Crystal record: La6Zr3O2 (I4/mmm)

La6Zr3O2 was built from La6Sn3O2 (I4/mmm) by replacing Sn by Zr.

Structure relaxed by r2SCAN in a DFT program. Relaxed separately: PBEsol, the machine-learned potential MACE-MPA-0 and r2SCAN+rVV10.

Computing times, on virtual CPUs of a shared AMD EPYC server
Method | k-points | One run
r2SCAN | 7×7×7 | 1.9 min on 1 CPU
PBEsol | 7×7×7 | 68 s on 1 CPU
r2SCAN+rVV10 | 7×7×7 | 58 s on 1 CPU
MACE-MPA-0 | n/a | under 1 s on 1 CPU
One run is the wall time to compute the 11-atom cell from scratch, at fixed geometry with those k-points, plus any analysis of its bands, orbitals and charges, which differs between methods.

A machine-learned potential finds that this structure, once disturbed, distorts and gains at least 239 meV per atom. The density of states is a broadened average over interpolated bands, and can be 20% or more from the value at the Fermi level itself.

Method | Formation energy (eV/atom) | Volume per atom (Å³) | Density of states within 0.4 eV of E_F (states/eV per atom) | Highest phonon at Γ (cm⁻¹)
r2SCAN | −0.611 | 28.55 | 1.19 | 354
PBEsol | −0.586 | 26.79 | 1.23 | 348
MACE-MPA-0 | −0.685 | 29.32 | n/a | 303
r2SCAN+rVV10 | −0.621 | 27.93 | 1.15 | n/a

It has no band gap in r2SCAN, and the states at the Fermi level are mainly Zr d and La d.

At 0 K, r2SCAN finds it unstable, with imaginary vibration at the zone centre (down to 35i cm⁻¹).

The crystal is tetragonal (I4/mmm). Its primitive cell in fractional coordinates:
a, b, c = 4.993, 4.993, 13.084 Å; α, β, γ = 101°, 79°, 90°
O 0.4062 0.5938 0.1877
O 0.5938 0.4062 0.8123
Zr 0 0 0
Zr 0.174 0.826 0.652
Zr 0.826 0.174 0.348
La 0.3148 0.6852 0.3704
La 0.6852 0.3148 0.6296
La 0.5802 0.9198 0.8396
La 0.4198 0.0802 0.1604
La 0.0802 0.4198 0.8396
La 0.9198 0.5802 0.1604